Relaxed structures: CdHgZn2S4

One point defect at a time was put into strained CdHgZn2S4: S vacancy (next to 3 Cd and 1 Zn); Hg-on-Cd antisite. The perfect cell has 32 atoms. Its lattice was held, and the atoms relaxed.

CdHgZn2S4 (Cm), under +1% of biaxial strain in the (10-10) plane, relaxed in PBEsol:
{"group": "Cm", "cell": {"a": 6.751, "b": 3.977, "c": 13.224, "beta": 90.01}, "sites": [["Cd", "2a", 0.0001, 0, 0.754], ["Hg", "2a", 0.4994, 0.5, 0.2567], ["S", "2a", 0.3367, 0, 0.1747], ["S", "2a", 0.3368, 0, 0.6768], ["S", "2a", 0.4974, 0.5, 0.447], ["S", "2a", 0.4974, 0.5, 0.9445], ["Zn", "2a", 0.3327, 0, 0.5011], ["Zn", "2a", 0.3328, 0, 0.9992]]}

A neutral S vacancy (next to 3 Cd and 1 Zn) in CdHgZn2S4 (Cm), under +1% of biaxial strain in the (10-10) plane, 32-atom cell, relaxed in PBEsol:
31
Lattice="-3.9774 0.0003 -6.7514 -3.9774 -0.0003 6.7514 3.9774 13.2236 -0.0006" pbc="T T T"
Zn -3.977 0.035 -4.507
S -3.977 2.373 -4.495
Cd -1.593 9.89 -3.6
Hg -1.987 3.377 -3.36
S -2 5.956 -3.384
S -1.966 12.475 -3.406
S -5.991 2.293 -1.096
S -1.964 2.293 -1.096
Zn -1.958 6.766 -1.114
S -2.061 9.066 -1.147
Zn -2.001 13.146 -1.13
Zn 2.001 13.146 -1.13
Hg -3.977 3.348 -0.044
Hg 0 3.452 -0.021
S -3.977 5.938 -0.048
S 0 5.972 -0.022
Cd 0 9.916 0.008
S -3.977 12.459 0.013
S 0 12.477 -0.015
Cd -3.977 9.876 0.479
Zn -3.977 6.193 2.239
Zn 0 6.766 2.207
S -3.977 2.317 2.266
Zn 0 13.166 2.257
S 0 9.061 2.364
Cd -2.384 9.889 3.152
S -2.012 12.475 3.345
Hg -1.99 3.376 3.391
S -1.978 5.956 3.368
Zn -2.019 6.766 5.637
S -1.916 9.066 5.604

A neutral S vacancy (next to 3 Cd and 1 Zn) in CdHgZn2S4 (Cm), under +1% of biaxial strain in the (10-10) plane, 32-atom cell, relaxed in r2SCAN:
31
Lattice="-3.9774 0.0004 -6.8548 -3.9774 -0.0004 6.8548 3.9774 13.2236 -0.0008" pbc="T T T"
Zn -3.977 0.028 -4.575
S -3.977 2.371 -4.585
Cd -1.582 9.869 -3.659
Hg -1.993 3.374 -3.406
S -1.994 5.974 -3.428
S -1.966 12.471 -3.449
S -2.064 9.071 -1.176
Zn -2.003 13.136 -1.151
Zn 2.003 13.136 -1.151
S -5.993 2.291 -1.131
S -1.962 2.291 -1.131
Zn -1.961 6.772 -1.127
Hg -3.977 3.332 -0.035
Hg 0 3.459 -0.022
S -3.977 5.95 -0.024
S 0 5.989 -0.009
Cd 0 9.919 0.005
S -3.977 12.459 0.023
S 0 12.489 -0.005
Cd -3.977 9.862 0.488
Zn 0 6.769 2.246
S -3.977 2.316 2.292
Zn -3.977 6.201 2.274
Zn 0 13.158 2.295
S 0 9.067 2.379
Cd -2.396 9.868 3.196
Hg -1.984 3.374 3.449
S -1.983 5.974 3.427
S -2.012 12.471 3.406
Zn -2.016 6.772 5.727
S -1.914 9.071 5.678

A neutral Hg-on-Cd antisite in CdHgZn2S4 (Cm), under +1% of biaxial strain in the (10-10) plane, 32-atom cell, relaxed in PBEsol:
32
Lattice="-3.9774 0.0003 -6.7514 -3.9774 -0.0003 6.7514 3.9774 13.2236 -0.0006" pbc="T T T"
S -3.977 2.307 -4.477
S 0 8.947 -4.478
Zn 0 13.21 -4.505
Hg -1.99 3.397 -3.381
S -1.989 5.909 -3.394
Cd -1.989 9.963 -3.375
S -1.989 12.484 -3.394
S -5.968 2.312 -1.104
S -1.987 2.312 -1.104
Zn -1.987 6.619 -1.128
S -1.993 8.94 -1.104
S 1.993 8.94 -1.104
Zn -2 13.217 -1.136
Zn 2 13.217 -1.136
Hg -3.977 3.391 -0.003
Hg 0 3.393 -0.001
S -3.977 5.905 -0.018
S 0 5.906 -0.018
Cd -3.977 9.964 0
Hg 0 10.028 -0.002
S -3.977 12.485 -0.017
S 0 12.529 -0.019
Zn -3.977 6.624 2.245
Zn 0 6.622 2.243
S -3.977 2.311 2.276
S 0 8.941 2.278
Zn 0 13.215 2.259
Hg -1.988 3.396 3.37
S -1.989 5.909 3.357
Cd -1.989 9.963 3.376
S -1.988 12.484 3.358
Zn -1.991 6.619 5.623

A neutral Hg-on-Cd antisite in CdHgZn2S4 (Cm), under +1% of biaxial strain in the (10-10) plane, 32-atom cell, relaxed in r2SCAN:
32
Lattice="-3.9774 0.0004 -6.8548 -3.9774 -0.0004 6.8548 3.9774 13.2236 -0.0008" pbc="T T T"
S -3.977 2.303 -4.564
S 0 8.947 -4.564
Zn 0 13.205 -4.572
Hg -1.991 3.396 -3.432
S -1.989 5.919 -3.432
Cd -1.989 9.956 -3.427
S -1.989 12.489 -3.432
Zn -2.002 13.214 -1.152
Zn 2.002 13.214 -1.152
S -5.968 2.31 -1.14
S -1.987 2.31 -1.14
Zn -1.986 6.617 -1.141
S -1.992 8.939 -1.138
S 1.992 8.939 -1.138
Hg -3.977 3.387 -0.001
Hg 0 3.39 0.001
S -3.977 5.914 -0.004
S 0 5.915 -0.004
Cd -3.977 9.957 0
Hg 0 10.032 -0.002
S -3.977 12.49 -0.006
S 0 12.541 -0.006
S -3.977 2.309 2.294
Zn -3.977 6.622 2.283
Zn 0 6.62 2.28
S 0 8.941 2.293
Zn 0 13.212 2.298
Hg -1.987 3.395 3.423
S -1.989 5.919 3.423
Cd -1.988 9.956 3.428
S -1.988 12.489 3.422
Zn -1.991 6.616 5.714
